Relaxed structures: KRbMnF5

In KRbMnF5, every K atom was replaced by Na or Cs. Each began in the structure of KRbMnF5, and the atoms and the lattice relaxed within its symmetry.

KRbMnF5 (Pmmm), spin-polarized, relaxed in PBEsol (VASP):
{"group": "Pmmm", "cell": {"a": 4.093, "b": 5.768, "c": 6.034}, "sites": [["F", "1b", 0.5, 0, 0], ["F", "4u", 0, 0.2298, 0.2183], ["K", "1f", 0.5, 0.5, 0], ["Mn", "1a", 0, 0, 0], ["Rb", "1d", 0.5, 0, 0.5]]}

KRbMnF5 (Pmmm), spin-polarized, relaxed in r2SCAN (VASP):
{"group": "Pmmm", "cell": {"a": 4.126, "b": 5.736, "c": 6.031}, "sites": [["F", "1b", 0.5, 0, 0], ["F", "4u", 0, 0.2307, 0.218], ["K", "1f", 0.5, 0.5, 0], ["Mn", "1a", 0, 0, 0], ["Rb", "1d", 0.5, 0, 0.5]]}

RbNaMnF5 (Pmmm), spin-polarized, unstable to distortion according to a learned potential, relaxed in PBEsol (VASP):
{"group": "Pmmm", "cell": {"a": 3.984, "b": 5.467, "c": 6.101}, "sites": [["F", "1b", 0.5, 0, 0], ["F", "4u", 0, 0.2447, 0.2154], ["Mn", "1a", 0, 0, 0], ["Na", "1f", 0.5, 0.5, 0], ["Rb", "1d", 0.5, 0, 0.5]]}

RbNaMnF5 (Pmmm), spin-polarized, unstable to distortion according to a learned potential, relaxed in r2SCAN (VASP):
{"group": "Pmmm", "cell": {"a": 4.058, "b": 5.406, "c": 6.07}, "sites": [["F", "1b", 0.5, 0, 0], ["F", "4u", 0, 0.2454, 0.2154], ["Mn", "1a", 0, 0, 0], ["Na", "1f", 0.5, 0.5, 0], ["Rb", "1d", 0.5, 0, 0.5]]}

CsRbMnF5 (Pmmm), spin-polarized, relaxed in PBEsol (VASP):
{"group": "Pmmm", "cell": {"a": 4.214, "b": 5.949, "c": 6.327}, "sites": [["Cs", "1d", 0.5, 0, 0.5], ["F", "1b", 0.5, 0, 0], ["F", "4u", 0, 0.2222, 0.2074], ["Mn", "1a", 0, 0, 0], ["Rb", "1f", 0.5, 0.5, 0]]}

CsRbMnF5 (Pmmm), spin-polarized, relaxed in r2SCAN (VASP):
{"group": "Pmmm", "cell": {"a": 4.21, "b": 5.968, "c": 6.41}, "sites": [["Cs", "1d", 0.5, 0, 0.5], ["F", "1b", 0.5, 0, 0], ["F", "4u", 0, 0.2221, 0.2051], ["Mn", "1a", 0, 0, 0], ["Rb", "1f", 0.5, 0.5, 0]]}
